Computed properties of RhAl3 (Pm-3n)

The starting structure is a calculated one from the Alexandria database (agm003260838).

We optimised the atoms and lattice with plane-wave r2SCAN in VASP, keeping the symmetry. For comparison we relaxed it with the hybrid HSE06 (VASP) and the machine-learned potential PET-OMAD-S.

Computing times, on virtual CPUs of a shared Intel Xeon server
Method | k-points | One run
r2SCAN (VASP) | 8×8×8 | not given
LAK (VASP) | 8×8×8 | not given
HSE12s (VASP) | 6×6×6 | not given
HSE06 (VASP) | 6×6×6 | not given
PET-OMAD-S | n/a | under 1 s on 1 CPU
PBEsol+DMFT (w2dynamics) | 12×12×12 | 5.5 min on 8 CPUs
One run is the wall time to compute the 8-atom cell from scratch, at fixed geometry with those k-points, plus any analysis of its bands, orbitals and charges, which differs between methods. HSE06 (VASP) takes its exact exchange from every second k-point along each axis. DMFT's k-points and times are for primitive cells, which can have fewer atoms, and one run covers its bands and all the iterations of its loop.

The thermal expansion is from quasi-harmonic theory to first order, for the perfect crystal. Against 74 measured crystals, r2SCAN's mean coefficient was typically 10% off, and one time in ten 30% or more. PBEsol's was no worse, at 9% and 21%. The phonons were computed in supercells, with k-meshes of their own and a smearing of 0.3 eV. The learned potential's expansion is only a rough guide: typically 10% off PBEsol's, and at times a third or more. A metal's electrons add a small part, which the learned potential leaves out. The heat capacity is that of harmonic phonons and any free electrons at the static lattice, with the work of expansion. Against 65 measured crystals, the heat capacity in r2SCAN or PBEsol was typically 1.5% off, and one time in ten 5% or more. HSE06 tends to make a metal's bands too wide and its moments too large, so a GGA is often nearer to measurement.

The crystal is cubic, Pm-3n (No. 223), with a = 4.869 Å. Its sites are Al 6c (0, 1/2, 1/4); Rh 2a (0, 0, 0).

Property | Method and value
Formation energy (eV/atom) | r2SCAN gives −0.641, HSE06 gives −0.749, PET-OMAD-S gives −0.581
Volume per atom (Å³) | r2SCAN gives 14.43, HSE06 gives 14.43, PET-OMAD-S gives 14.42
Mean linear thermal expansion coefficient at 300 K (10⁻⁶/K) | r2SCAN gives 12.4, PET-OMAD-S gives 14.0
Heat capacity at constant pressure at 300 K (J/(K·mol of atoms)) | r2SCAN gives 22.7, PET-OMAD-S gives 22.9

It has no band gap in r2SCAN. It has none in HSE12s or HSE06 either. Dynamical mean-field theory (PBEsol+DMFT in w2dynamics; U = 4.5 eV and J = 0.67 eV on Rh d) describes the paramagnet at 600 K. Such results depend on U and J. The paramagnet is a Fermi liquid. It has a mass enhancement of 1.0 and no large unscreened d moment.

At 0 K, r2SCAN finds no imaginary vibration at the zone centre.